Relaxed structures from a DFT study of Ni on W's site in WS2 (P63/mmc)

They can include metastable forms and reference structures, such as a clean host or a free molecule. Learned potentials proposed many of the starting structures, and made any amorphous part.

A periodic cell (NiS36W17, charge -2), relaxed in r2SCAN+rVV10:
54
Lattice="9.5115 0 0 4.7557 8.2372 0 0 0 12.4942" pbc="T T T"
S 4.77 0.91 1.516
S 9.475 3.737 1.51
S 7.951 6.441 1.531
S 3.178 3.678 1.556
S 6.329 3.692 1.554
S 4.764 6.449 1.587
S 11.09 6.413 1.556
S 1.58 0.949 1.677
S 7.963 0.979 1.684
W 3.256 1.851 3.13
W 6.252 1.868 3.133
W 4.754 4.6 3.121
W 7.903 4.626 3.089
W 11.098 4.571 3.089
W 6.429 7.299 3.14
W 9.508 7.326 3.119
W 12.628 7.303 3.139
Ni 9.516 1.229 3.2
S 7.901 0.938 4.644
S 9.475 3.607 4.581
S 1.637 0.906 4.651
S 4.763 0.899 4.74
S 3.161 3.688 4.668
S 6.347 3.704 4.673
S 4.765 6.43 4.682
S 7.972 6.395 4.699
S 11.068 6.367 4.675
S 3.171 1.843 7.804
S 6.34 1.843 7.803
S 9.51 1.845 7.8
S 4.753 4.589 7.801
S 7.928 4.585 7.798
S 11.092 4.584 7.799
S 6.34 7.331 7.803
S 9.512 7.333 7.803
S 12.679 7.333 7.802
W 1.589 0.931 9.362
W 4.76 0.932 9.365
W 7.932 0.932 9.362
W 3.172 3.678 9.365
W 6.346 3.68 9.363
W 9.515 3.679 9.365
W 4.759 6.423 9.363
W 7.931 6.418 9.363
W 11.102 6.417 9.365
S 3.167 1.84 10.925
S 6.342 1.841 10.924
S 9.51 1.841 10.925
S 4.754 4.589 10.925
S 7.926 4.585 10.929
S 11.092 4.584 10.931
S 6.341 7.332 10.922
S 9.512 7.329 10.924
S 12.681 7.333 10.924

A periodic cell (NiS36W17, charge -2, atomic moments summing to 1.7 μB), relaxed in r2SCAN+rVV10:
54
Lattice="9.5115 0 0 4.7557 8.2372 0 0 0 12.4942" pbc="T T T"
S 4.772 0.912 1.519
S 9.501 3.78 1.492
S 7.936 6.453 1.538
S 11.099 6.465 1.529
S 3.148 3.656 1.57
S 6.331 3.682 1.552
S 4.761 6.424 1.586
S 1.562 0.942 1.669
S 7.995 0.991 1.688
W 3.242 1.817 3.132
W 6.266 1.865 3.132
W 4.742 4.579 3.116
W 7.916 4.611 3.074
W 11.059 4.64 3.082
W 6.399 7.282 3.144
W 9.519 7.341 3.116
W 12.637 7.296 3.139
Ni 9.531 1.22 3.222
S 9.514 3.612 4.545
S 1.636 0.879 4.684
S 4.77 0.902 4.737
S 7.92 0.93 4.661
S 3.13 3.673 4.65
S 6.354 3.698 4.663
S 4.758 6.398 4.682
S 7.965 6.392 4.688
S 11.076 6.412 4.696
S 3.17 1.841 7.804
S 6.34 1.841 7.804
S 9.51 1.845 7.802
S 4.754 4.587 7.802
S 7.927 4.585 7.802
S 11.091 4.586 7.8
S 6.339 7.33 7.805
S 9.511 7.332 7.804
S 12.68 7.334 7.802
W 1.588 0.932 9.363
W 4.76 0.93 9.365
W 7.933 0.933 9.364
W 3.173 3.678 9.364
W 6.346 3.677 9.365
W 9.515 3.679 9.367
W 4.758 6.422 9.365
W 7.931 6.42 9.366
W 11.101 6.42 9.365
S 3.168 1.841 10.926
S 6.341 1.84 10.927
S 9.511 1.843 10.927
S 4.753 4.587 10.927
S 7.926 4.586 10.93
S 11.095 4.586 10.93
S 6.338 7.334 10.924
S 9.512 7.331 10.927
S 12.68 7.334 10.926

A periodic cell (NiS36W17, charge -2, atomic moments summing to 3.4 μB), relaxed in r2SCAN+rVV10:
54
Lattice="9.5115 0 0 4.7557 8.2372 0 0 0 12.4942" pbc="T T T"
S 9.508 3.861 1.396
S 4.766 0.919 1.54
S 3.164 3.647 1.547
S 6.339 3.657 1.544
S 7.913 6.481 1.533
S 11.125 6.487 1.532
S 4.76 6.434 1.591
S 1.543 0.957 1.662
S 7.992 0.986 1.679
W 7.937 4.624 3.031
W 11.073 4.626 3.035
W 3.203 1.803 3.126
W 6.301 1.823 3.129
W 4.748 4.572 3.107
W 9.515 7.334 3.105
W 6.364 7.307 3.156
W 12.663 7.311 3.158
Ni 9.515 1.463 3.364
S 9.507 3.552 4.474
S 3.127 3.671 4.633
S 6.379 3.686 4.634
S 4.766 0.904 4.704
S 4.762 6.383 4.691
S 7.963 6.374 4.666
S 11.072 6.382 4.674
S 1.68 0.856 4.753
S 7.846 0.876 4.76
S 3.171 1.837 7.806
S 6.34 1.835 7.805
S 9.511 1.841 7.805
S 4.755 4.582 7.807
S 7.927 4.581 7.807
S 11.093 4.581 7.806
S 6.34 7.327 7.805
S 9.509 7.328 7.808
S 12.679 7.33 7.803
W 1.589 0.926 9.365
W 4.76 0.927 9.368
W 7.932 0.927 9.365
W 3.174 3.671 9.368
W 6.346 3.67 9.368
W 9.516 3.674 9.372
W 4.758 6.419 9.367
W 7.929 6.417 9.369
W 11.102 6.417 9.368
S 3.167 1.835 10.931
S 6.343 1.833 10.932
S 9.511 1.837 10.929
S 4.755 4.583 10.929
S 7.925 4.582 10.931
S 11.096 4.583 10.932
S 6.338 7.331 10.929
S 9.512 7.327 10.929
S 12.681 7.332 10.929

A periodic cell (NiS36W17), relaxed in r2SCAN+rVV10:
54
Lattice="9.5115 0 0 4.7557 8.2372 0 0 0 12.4942" pbc="T T T"
S 1.708 0.802 1.455
S 4.784 0.909 1.537
S 7.918 0.916 1.524
S 7.984 6.334 1.549
S 4.745 6.395 1.534
S 3.103 3.675 1.591
S 6.327 3.705 1.574
S 11.069 6.361 1.568
S 9.48 3.477 1.806
Ni 9.615 1.316 2.884
W 3.183 1.82 3.084
W 6.304 1.901 3.103
W 4.72 4.586 3.122
W 6.409 7.283 3.054
W 9.517 7.315 3.12
W 12.651 7.334 3.074
W 7.877 4.587 3.209
W 11.028 4.596 3.213
S 1.551 0.917 4.532
S 8.089 1.067 4.463
S 4.757 6.459 4.627
S 4.761 0.921 4.656
S 3.146 3.642 4.686
S 6.283 3.681 4.718
S 7.916 6.466 4.707
S 11.121 6.487 4.692
S 9.475 3.849 4.832
S 3.167 1.836 7.8
S 6.34 1.837 7.8
S 9.51 1.837 7.801
S 4.751 4.586 7.799
S 7.922 4.585 7.797
S 11.094 4.585 7.795
S 6.337 7.331 7.801
S 9.51 7.33 7.799
S 12.68 7.332 7.799
W 1.588 0.929 9.361
W 4.759 0.928 9.358
W 7.931 0.929 9.36
W 3.172 3.675 9.356
W 6.343 3.675 9.357
W 9.515 3.675 9.353
W 4.758 6.421 9.358
W 7.93 6.419 9.356
W 11.101 6.419 9.356
S 3.17 1.84 10.916
S 6.338 1.84 10.915
S 9.509 1.842 10.916
S 4.75 4.584 10.915
S 7.925 4.582 10.914
S 11.091 4.583 10.915
S 6.34 7.327 10.915
S 9.51 7.327 10.915
S 12.677 7.33 10.917

A periodic cell (NiS36W17, atomic moments summing to 1.7 μB), relaxed in r2SCAN+rVV10:
54
Lattice="9.5115 0 0 4.7557 8.2372 0 0 0 12.4942" pbc="T T T"
S 1.663 0.848 1.495
S 4.764 0.89 1.508
S 7.873 0.888 1.506
S 4.758 6.391 1.53
S 3.13 3.683 1.586
S 6.371 3.697 1.585
S 7.978 6.35 1.55
S 11.058 6.352 1.558
S 9.496 3.492 1.788
Ni 9.525 1.338 2.881
W 3.218 1.829 3.083
W 6.283 1.848 3.086
W 4.745 4.58 3.117
W 6.39 7.298 3.06
W 9.515 7.321 3.121
W 12.643 7.306 3.068
W 7.914 4.617 3.217
W 11.078 4.601 3.204
S 1.511 0.977 4.503
S 8.033 1.017 4.486
S 4.76 6.45 4.63
S 4.761 0.91 4.679
S 3.172 3.652 4.686
S 6.321 3.66 4.697
S 7.916 6.487 4.708
S 11.116 6.474 4.699
S 9.485 3.855 4.835
S 3.168 1.837 7.802
S 6.341 1.837 7.802
S 9.511 1.837 7.802
S 4.755 4.585 7.801
S 7.924 4.584 7.798
S 11.096 4.584 7.797
S 6.338 7.332 7.803
S 9.511 7.331 7.801
S 12.682 7.332 7.801
W 1.589 0.929 9.362
W 4.761 0.928 9.36
W 7.932 0.929 9.362
W 3.174 3.675 9.358
W 6.346 3.675 9.359
W 9.516 3.675 9.355
W 4.76 6.42 9.36
W 7.931 6.418 9.357
W 11.102 6.418 9.357
S 3.17 1.84 10.917
S 6.34 1.839 10.918
S 9.51 1.841 10.918
S 4.754 4.583 10.917
S 7.927 4.582 10.916
S 11.093 4.582 10.916
S 6.342 7.328 10.918
S 9.511 7.327 10.915
S 12.679 7.328 10.918

A periodic cell (NiS36W17, atomic moments summing to 3.4 μB), relaxed in r2SCAN+rVV10:
54
Lattice="9.5115 0 0 4.7557 8.2372 0 0 0 12.4942" pbc="T T T"
S 7.952 6.412 1.534
S 1.619 0.897 1.581
S 4.759 0.911 1.554
S 7.904 0.917 1.576
S 3.169 3.668 1.565
S 6.345 3.669 1.566
S 9.495 3.656 1.601
S 4.761 6.447 1.573
S 11.091 6.406 1.555
Ni 9.519 1.726 3.119
W 3.195 1.825 3.119
W 6.307 1.831 3.122
W 4.753 4.591 3.12
W 7.908 4.621 3.122
W 11.1 4.591 3.12
W 6.4 7.311 3.119
W 9.513 7.316 3.12
W 12.647 7.327 3.119
S 9.498 3.66 4.644
S 1.616 0.896 4.656
S 4.757 0.91 4.687
S 7.905 0.919 4.66
S 3.168 3.668 4.674
S 6.344 3.67 4.676
S 4.761 6.447 4.667
S 7.951 6.413 4.706
S 11.091 6.405 4.685
S 3.169 1.832 7.808
S 6.34 1.831 7.807
S 9.511 1.831 7.807
S 4.754 4.578 7.808
S 7.926 4.577 7.807
S 11.095 4.577 7.807
S 6.34 7.324 7.808
S 9.511 7.325 7.808
S 12.68 7.324 7.807
W 1.589 0.921 9.368
W 4.759 0.922 9.368
W 7.93 0.921 9.367
W 3.173 3.667 9.367
W 6.345 3.667 9.367
W 9.515 3.666 9.367
W 4.759 6.414 9.367
W 7.929 6.412 9.367
W 11.101 6.412 9.367
S 3.169 1.831 10.928
S 6.34 1.832 10.927
S 9.511 1.832 10.927
S 4.755 4.578 10.926
S 7.926 4.577 10.927
S 11.095 4.577 10.927
S 6.34 7.324 10.927
S 9.512 7.323 10.926
S 12.68 7.324 10.928

A periodic cell (NiS36W17, charge +2), relaxed in r2SCAN+rVV10:
54
Lattice="9.5115 0 0 4.7557 8.2372 0 0 0 12.4942" pbc="T T T"
S 1.675 0.815 1.464
S 4.782 0.89 1.519
S 7.911 0.9 1.513
S 4.75 6.371 1.53
S 3.111 3.662 1.591
S 6.371 3.681 1.604
S 7.974 6.338 1.559
S 11.069 6.364 1.561
S 9.495 3.52 1.787
Ni 9.563 1.411 2.863
W 3.2 1.798 3.076
W 6.301 1.844 3.104
W 4.741 4.562 3.125
W 6.375 7.29 3.058
W 9.521 7.325 3.126
W 12.661 7.315 3.072
W 11.042 4.608 3.198
W 7.911 4.632 3.261
S 1.527 0.956 4.52
S 8.066 1.033 4.49
S 4.751 6.439 4.638
S 4.759 0.914 4.677
S 3.136 3.638 4.679
S 6.311 3.654 4.719
S 7.903 6.513 4.721
S 11.126 6.483 4.701
S 9.465 3.89 4.865
S 3.169 1.833 7.798
S 6.34 1.832 7.8
S 9.511 1.835 7.8
S 4.756 4.582 7.8
S 7.925 4.581 7.799
S 11.091 4.581 7.798
S 6.338 7.328 7.799
S 9.508 7.331 7.799
S 12.684 7.332 7.796
W 11.1 6.418 9.348
W 1.589 0.925 9.356
W 4.758 0.928 9.354
W 7.933 0.929 9.355
W 3.175 3.672 9.351
W 6.346 3.671 9.352
W 9.513 3.674 9.351
W 4.76 6.42 9.354
W 7.93 6.417 9.351
S 3.168 1.838 10.909
S 6.339 1.839 10.909
S 9.51 1.84 10.911
S 4.752 4.582 10.907
S 7.925 4.583 10.91
S 11.093 4.584 10.906
S 6.342 7.327 10.909
S 9.509 7.326 10.906
S 12.678 7.327 10.906

A periodic cell (NiS36W17, charge -4), relaxed in r2SCAN+rVV10:
54
Lattice="9.5115 0 0 4.7557 8.2372 0 0 0 12.4942" pbc="T T T"
S 4.727 0.884 1.539
S 7.905 0.864 1.542
S 9.53 3.748 1.532
S 11.108 6.416 1.492
S 3.182 3.604 1.611
S 6.352 3.666 1.552
S 4.83 6.39 1.597
S 7.934 6.469 1.569
S 1.457 0.999 1.827
Ni 8.975 2.148 2.945
W 6.288 1.789 3.09
W 4.779 4.547 3.136
W 7.946 4.64 3.084
W 11.149 4.656 3.113
W 12.683 7.215 3.106
W 9.555 7.308 3.132
W 3.246 1.769 3.199
W 6.392 7.289 3.205
S 8.072 0.937 4.509
S 9.566 3.56 4.515
S 4.841 0.874 4.74
S 6.396 3.643 4.651
S 3.177 3.652 4.694
S 4.78 6.37 4.703
S 7.998 6.372 4.714
S 11.128 6.424 4.735
S 1.721 0.826 4.822
S 3.175 1.825 7.809
S 6.355 1.806 7.802
S 9.53 1.832 7.814
S 4.777 4.577 7.818
S 7.923 4.57 7.826
S 11.112 4.566 7.811
S 6.348 7.316 7.805
S 9.527 7.32 7.808
S 12.676 7.316 7.803
W 1.603 0.897 9.373
W 4.773 0.914 9.377
W 7.94 0.908 9.38
W 6.354 3.623 9.381
W 3.187 3.662 9.38
W 9.533 3.668 9.385
W 4.762 6.427 9.381
W 7.936 6.421 9.379
W 11.106 6.392 9.382
S 3.172 1.822 10.949
S 9.531 1.826 10.943
S 4.776 4.579 10.944
S 7.92 4.575 10.936
S 9.525 7.323 10.949
S 6.353 1.804 10.962
S 11.114 4.567 10.951
S 6.349 7.324 10.953
S 12.677 7.322 10.955

A periodic cell (NiS36W17, charge -3, atomic moments summing to 0.9 μB), relaxed in r2SCAN+rVV10:
54
Lattice="9.5115 0 0 4.7557 8.2372 0 0 0 12.4942" pbc="T T T"
S 4.773 0.912 1.503
S 9.494 3.744 1.507
S 7.945 6.444 1.536
S 11.089 6.437 1.535
S 3.167 3.671 1.56
S 6.333 3.686 1.555
S 4.764 6.439 1.586
S 1.57 0.959 1.675
S 7.971 0.985 1.685
W 3.264 1.836 3.129
W 6.245 1.861 3.133
W 4.748 4.593 3.116
W 7.916 4.618 3.083
W 11.088 4.612 3.086
W 6.415 7.292 3.14
W 9.511 7.339 3.117
W 12.621 7.289 3.138
Ni 9.516 1.198 3.207
S 9.5 3.599 4.561
S 1.633 0.904 4.66
S 7.903 0.935 4.65
S 3.151 3.684 4.661
S 6.353 3.704 4.663
S 4.763 6.416 4.68
S 7.968 6.394 4.692
S 11.067 6.389 4.693
S 4.764 0.901 4.752
S 3.172 1.845 7.803
S 6.34 1.839 7.8
S 9.512 1.847 7.801
S 4.757 4.59 7.798
S 7.927 4.585 7.797
S 11.091 4.586 7.796
S 6.338 7.329 7.803
S 9.514 7.332 7.799
S 12.678 7.336 7.798
W 1.591 0.931 9.362
W 4.76 0.928 9.366
W 7.931 0.934 9.364
W 3.174 3.682 9.365
W 6.346 3.673 9.364
W 9.514 3.681 9.368
W 4.755 6.423 9.364
W 7.932 6.419 9.364
W 11.1 6.418 9.366
S 3.17 1.844 10.928
S 6.34 1.839 10.933
S 9.514 1.844 10.928
S 4.757 4.589 10.931
S 7.924 4.586 10.932
S 11.092 4.586 10.935
S 6.338 7.333 10.925
S 9.513 7.33 10.931
S 12.679 7.336 10.929

A periodic cell (NiS36W17, charge -3, atomic moments summing to 2.6 μB), relaxed in r2SCAN+rVV10:
54
Lattice="9.5115 0 0 4.7557 8.2372 0 0 0 12.4942" pbc="T T T"
S 9.494 3.833 1.401
S 4.772 0.919 1.525
S 6.303 3.68 1.532
S 7.92 6.47 1.536
S 11.123 6.486 1.528
S 3.148 3.647 1.556
S 4.758 6.453 1.593
S 1.575 0.946 1.662
S 8.001 1.026 1.695
W 7.903 4.605 3.027
W 11.053 4.631 3.041
W 3.232 1.793 3.136
W 6.271 1.866 3.128
W 4.735 4.588 3.108
W 9.524 7.335 3.108
W 6.393 7.308 3.161
W 12.652 7.329 3.154
Ni 9.572 1.307 3.334
S 9.501 3.505 4.437
S 3.115 3.672 4.637
S 6.348 3.704 4.646
S 4.783 0.904 4.725
S 7.862 0.908 4.742
S 4.754 6.402 4.69
S 7.975 6.354 4.666
S 11.075 6.384 4.678
S 1.717 0.843 4.775
S 3.17 1.839 7.802
S 6.341 1.838 7.803
S 9.512 1.845 7.803
S 4.754 4.587 7.806
S 7.926 4.583 7.805
S 11.093 4.584 7.803
S 6.341 7.329 7.803
S 9.51 7.334 7.804
S 12.676 7.334 7.798
W 1.589 0.925 9.364
W 4.757 0.93 9.369
W 7.93 0.926 9.365
W 3.171 3.671 9.367
W 6.344 3.671 9.368
W 9.514 3.679 9.373
W 4.753 6.425 9.367
W 7.926 6.419 9.368
W 11.101 6.419 9.368
S 3.165 1.836 10.936
S 6.345 1.836 10.937
S 9.512 1.84 10.931
S 4.753 4.588 10.931
S 7.922 4.586 10.932
S 11.098 4.586 10.934
S 6.338 7.334 10.932
S 9.511 7.331 10.932
S 12.678 7.337 10.935

A periodic cell (NiS36W17, charge -1, atomic moments summing to 0.8 μB), relaxed in r2SCAN+rVV10:
54
Lattice="9.5115 0 0 4.7557 8.2372 0 0 0 12.4942" pbc="T T T"
S 1.693 0.838 1.485
S 4.774 0.897 1.507
S 7.873 0.904 1.521
S 4.756 6.41 1.538
S 3.129 3.69 1.584
S 6.345 3.712 1.575
S 7.984 6.337 1.555
S 11.057 6.351 1.56
S 9.495 3.448 1.817
Ni 9.549 1.278 2.888
W 3.232 1.841 3.086
W 6.267 1.887 3.096
W 4.737 4.597 3.119
W 6.415 7.298 3.06
W 9.517 7.316 3.121
W 12.628 7.317 3.071
W 7.889 4.588 3.207
W 11.072 4.596 3.202
S 1.532 0.97 4.503
S 8.041 1.042 4.471
S 4.76 6.47 4.626
S 4.761 0.91 4.687
S 3.17 3.657 4.685
S 6.296 3.684 4.708
S 7.922 6.465 4.705
S 11.111 6.468 4.699
S 9.487 3.812 4.824
S 3.168 1.838 7.8
S 6.341 1.839 7.8
S 9.51 1.839 7.798
S 4.753 4.588 7.798
S 7.924 4.585 7.794
S 11.095 4.585 7.793
S 6.338 7.332 7.8
S 9.511 7.332 7.798
S 12.681 7.333 7.799
W 1.588 0.929 9.361
W 4.76 0.929 9.359
W 7.932 0.93 9.36
W 3.172 3.676 9.357
W 6.345 3.677 9.357
W 9.516 3.675 9.354
W 4.759 6.422 9.359
W 7.931 6.418 9.356
W 11.101 6.418 9.357
S 3.17 1.841 10.918
S 6.34 1.841 10.918
S 9.51 1.842 10.919
S 4.752 4.585 10.917
S 7.927 4.582 10.916
S 11.092 4.583 10.917
S 6.342 7.328 10.917
S 9.511 7.327 10.916
S 12.678 7.33 10.919

A periodic cell (NiS36W17, charge -1, atomic moments summing to 2.6 μB), relaxed in r2SCAN+rVV10:
54
Lattice="9.5115 0 0 4.7557 8.2372 0 0 0 12.4942" pbc="T T T"
S 9.5 3.867 1.405
S 4.767 0.914 1.537
S 7.915 6.493 1.53
S 11.119 6.494 1.524
S 3.156 3.645 1.553
S 6.345 3.658 1.55
S 4.759 6.417 1.587
S 1.504 0.974 1.716
S 8.028 1.007 1.716
W 7.94 4.639 3.035
W 11.065 4.635 3.038
W 3.218 1.808 3.142
W 6.291 1.83 3.138
W 4.746 4.565 3.111
W 9.517 7.34 3.11
W 6.367 7.285 3.159
W 12.661 7.292 3.156
Ni 9.518 1.325 3.314
S 9.504 3.563 4.473
S 3.12 3.674 4.637
S 6.383 3.688 4.638
S 1.65 0.864 4.728
S 4.769 0.896 4.727
S 7.897 0.895 4.711
S 4.758 6.369 4.697
S 7.967 6.382 4.679
S 11.069 6.385 4.682
S 3.17 1.84 7.806
S 6.34 1.84 7.806
S 9.511 1.844 7.804
S 4.754 4.584 7.805
S 7.927 4.583 7.805
S 11.092 4.584 7.805
S 6.34 7.329 7.806
S 9.51 7.33 7.808
S 12.68 7.33 7.805
W 1.588 0.93 9.363
W 4.76 0.928 9.366
W 7.933 0.93 9.363
W 3.174 3.675 9.365
W 6.346 3.675 9.365
W 9.515 3.677 9.369
W 4.76 6.42 9.365
W 7.93 6.418 9.366
W 11.101 6.419 9.366
S 3.168 1.838 10.924
S 6.342 1.838 10.925
S 9.51 1.84 10.925
S 4.754 4.585 10.925
S 7.924 4.585 10.927
S 11.096 4.585 10.928
S 6.338 7.332 10.923
S 9.511 7.33 10.925
S 12.682 7.332 10.924

A periodic cell (NiS36W17, charge -1, atomic moments summing to 4.3 μB), relaxed in r2SCAN+rVV10:
54
Lattice="9.5115 0 0 4.7557 8.2372 0 0 0 12.4942" pbc="T T T"
S 4.763 0.91 1.548
S 7.941 6.417 1.549
S 11.093 6.421 1.548
S 1.585 0.913 1.595
S 7.945 0.933 1.604
S 3.159 3.657 1.571
S 6.349 3.666 1.57
S 9.504 3.664 1.594
S 4.759 6.41 1.569
W 3.197 1.814 3.123
W 6.307 1.826 3.122
Ni 9.535 1.845 3.134
W 4.749 4.572 3.12
W 7.919 4.61 3.121
W 11.092 4.606 3.12
W 6.364 7.295 3.12
W 9.513 7.325 3.121
W 12.661 7.296 3.12
S 1.582 0.907 4.649
S 7.949 0.927 4.639
S 4.764 0.908 4.698
S 3.16 3.659 4.671
S 6.348 3.666 4.672
S 9.505 3.673 4.654
S 4.76 6.41 4.671
S 7.94 6.419 4.691
S 11.094 6.419 4.692
S 3.168 1.828 7.806
S 6.34 1.828 7.805
S 9.51 1.829 7.806
S 4.754 4.575 7.806
S 7.925 4.575 7.805
S 11.094 4.575 7.805
S 6.338 7.322 7.806
S 9.51 7.322 7.807
S 12.681 7.323 7.805
W 1.589 0.92 9.366
W 4.76 0.92 9.366
W 7.931 0.92 9.366
W 3.174 3.664 9.365
W 6.345 3.664 9.365
W 9.516 3.665 9.365
W 4.759 6.411 9.366
W 7.929 6.41 9.365
W 11.102 6.41 9.365
S 3.168 1.829 10.926
S 6.341 1.829 10.927
S 9.51 1.83 10.926
S 4.754 4.574 10.925
S 7.925 4.574 10.925
S 11.095 4.575 10.925
S 6.339 7.321 10.926
S 9.51 7.32 10.924
S 12.68 7.322 10.926

A periodic cell (NiS36W17, charge +1, atomic moments summing to 0.9 μB), relaxed in r2SCAN+rVV10:
54
Lattice="9.5115 0 0 4.7557 8.2372 0 0 0 12.4942" pbc="T T T"
S 1.685 0.81 1.466
S 4.779 0.899 1.531
S 7.915 0.909 1.518
S 4.748 6.38 1.53
S 3.106 3.669 1.591
S 6.351 3.694 1.586
S 7.979 6.342 1.551
S 11.069 6.365 1.565
S 9.487 3.512 1.78
Ni 9.588 1.365 2.876
W 3.184 1.811 3.083
W 6.306 1.868 3.099
W 4.729 4.571 3.121
W 6.388 7.283 3.056
W 9.519 7.321 3.123
W 12.66 7.323 3.073
W 7.897 4.612 3.226
W 11.037 4.601 3.207
S 1.534 0.932 4.529
S 8.076 1.043 4.482
S 4.755 6.443 4.633
S 4.76 0.917 4.663
S 3.144 3.64 4.684
S 6.302 3.666 4.712
S 7.912 6.488 4.713
S 11.125 6.487 4.695
S 9.474 3.873 4.842
S 3.168 1.834 7.801
S 6.339 1.835 7.801
S 9.51 1.836 7.802
S 4.753 4.584 7.801
S 7.923 4.582 7.798
S 11.093 4.583 7.796
S 6.338 7.33 7.802
S 9.509 7.331 7.8
S 12.682 7.331 7.8
W 1.589 0.927 9.36
W 4.76 0.928 9.358
W 7.932 0.929 9.358
W 3.173 3.674 9.355
W 6.345 3.674 9.356
W 9.515 3.675 9.352
W 4.759 6.421 9.358
W 7.93 6.418 9.354
W 11.101 6.419 9.353
S 3.168 1.839 10.914
S 6.339 1.839 10.914
S 9.509 1.841 10.914
S 4.751 4.582 10.912
S 7.925 4.583 10.912
S 11.091 4.584 10.911
S 6.34 7.327 10.914
S 9.51 7.326 10.911
S 12.676 7.329 10.913

A periodic cell (NiS36W17, charge +1, atomic moments summing to 2.5 μB), relaxed in r2SCAN+rVV10:
54
Lattice="9.5115 0 0 4.7557 8.2372 0 0 0 12.4942" pbc="T T T"
S 1.639 0.871 1.539
S 4.759 0.892 1.519
S 7.888 0.897 1.537
S 4.764 6.406 1.541
S 7.971 6.373 1.54
S 3.144 3.682 1.581
S 6.356 3.692 1.572
S 11.065 6.367 1.551
S 9.492 3.506 1.781
Ni 9.514 1.385 2.951
W 3.216 1.836 3.098
W 6.283 1.85 3.095
W 4.748 4.586 3.119
W 6.396 7.294 3.082
W 9.514 7.315 3.122
W 12.643 7.304 3.082
W 7.893 4.625 3.18
W 11.098 4.611 3.186
S 1.534 0.959 4.542
S 7.995 0.988 4.528
S 4.762 6.449 4.645
S 4.761 0.907 4.686
S 3.178 3.663 4.687
S 6.326 3.665 4.691
S 7.927 6.464 4.719
S 11.111 6.462 4.705
S 9.496 3.788 4.762
S 3.167 1.836 7.8
S 6.342 1.835 7.8
S 9.51 1.836 7.8
S 4.753 4.585 7.798
S 7.931 4.58 7.793
S 11.091 4.581 7.794
S 6.339 7.331 7.797
S 9.511 7.33 7.797
S 12.68 7.332 7.798
W 6.349 3.675 9.349
W 7.933 6.416 9.348
W 1.589 0.928 9.357
W 4.762 0.928 9.353
W 7.935 0.927 9.357
W 3.174 3.676 9.352
W 9.516 3.674 9.352
W 4.761 6.421 9.352
W 11.101 6.416 9.35
S 3.17 1.839 10.908
S 6.339 1.84 10.908
S 9.511 1.84 10.912
S 4.755 4.584 10.905
S 7.927 4.582 10.908
S 11.092 4.582 10.909
S 6.342 7.324 10.907
S 9.51 7.325 10.905
S 12.679 7.325 10.909

A periodic cell (NiS36W17), relaxed in r2SCAN+rVV10:
54
Lattice="9.5115 0 0 4.7557 8.2372 0 0 0 12.4942" pbc="T T T"
S 6.291 3.695 1.54
S 9.467 3.747 1.533
S 7.947 6.421 1.523
S 1.629 0.855 1.597
S 4.779 0.92 1.567
S 3.116 3.649 1.575
S 4.752 6.432 1.582
S 11.107 6.449 1.554
S 8.049 1.026 1.68
W 3.179 1.806 3.128
W 6.316 1.908 3.124
W 4.712 4.581 3.118
W 7.859 4.601 3.098
W 11.008 4.603 3.096
W 6.423 7.27 3.134
W 9.518 7.318 3.118
W 12.659 7.341 3.128
Ni 9.64 1.297 3.176
S 8.005 0.987 4.617
S 9.469 3.662 4.612
S 1.667 0.826 4.7
S 4.785 0.915 4.681
S 3.107 3.657 4.654
S 6.302 3.701 4.686
S 4.749 6.417 4.674
S 7.964 6.388 4.709
S 11.095 6.419 4.677
S 3.168 1.839 7.808
S 6.338 1.841 7.808
S 9.509 1.841 7.807
S 4.749 4.586 7.808
S 7.924 4.584 7.806
S 11.091 4.585 7.805
S 6.338 7.329 7.809
S 9.509 7.331 7.809
S 12.678 7.332 7.806
W 1.587 0.929 9.365
W 4.759 0.93 9.367
W 7.931 0.931 9.365
W 3.17 3.676 9.366
W 6.343 3.677 9.366
W 9.514 3.677 9.366
W 4.756 6.422 9.366
W 7.929 6.419 9.366
W 11.1 6.42 9.366
S 3.166 1.839 10.925
S 6.34 1.84 10.924
S 9.509 1.841 10.923
S 4.749 4.586 10.923
S 7.923 4.585 10.925
S 11.091 4.585 10.926
S 6.337 7.331 10.923
S 9.51 7.33 10.923
S 12.677 7.333 10.924

A periodic cell (NiS36W17), relaxed in r2SCAN+rVV10:
54
Lattice="9.5115 0 0 4.7557 8.2372 0 0 0 12.4942" pbc="T T T"
S 1.66 0.851 1.489
S 3.182 3.664 1.522
S 9.503 3.755 1.489
S 7.949 6.415 1.459
S 4.83 0.901 1.558
S 6.343 3.606 1.578
S 4.714 6.421 1.579
S 11.126 6.47 1.559
S 8.119 1.018 1.862
Ni 9.962 2.082 2.865
W 3.192 1.789 3.049
W 11.077 4.606 3.05
W 4.743 4.557 3.119
W 7.844 4.66 3.082
W 6.377 7.195 3.081
W 9.483 7.301 3.109
W 6.307 1.81 3.213
W 12.656 7.287 3.216
S 1.473 0.918 4.468
S 9.466 3.558 4.471
S 3.122 3.625 4.62
S 4.677 0.884 4.687
S 6.342 3.665 4.693
S 11.034 6.345 4.688
S 4.768 6.387 4.695
S 7.932 6.405 4.72
S 7.742 0.795 4.849
S 3.162 1.823 7.777
S 6.335 1.824 7.773
S 9.507 1.824 7.776
S 4.747 4.567 7.778
S 7.922 4.567 7.776
S 11.09 4.567 7.776
S 6.335 7.318 7.777
S 9.507 7.318 7.776
S 12.676 7.315 7.773
W 1.584 0.915 9.337
W 4.756 0.915 9.333
W 7.926 0.913 9.33
W 3.169 3.658 9.335
W 6.34 3.658 9.334
W 9.512 3.658 9.335
W 4.754 6.405 9.333
W 7.927 6.405 9.333
W 11.099 6.405 9.332
S 3.166 1.823 10.895
S 6.337 1.822 10.892
S 9.503 1.822 10.893
S 4.749 4.57 10.892
S 7.92 4.569 10.889
S 11.091 4.571 10.893
S 6.334 7.314 10.89
S 9.509 7.316 10.889
S 12.675 7.317 10.891
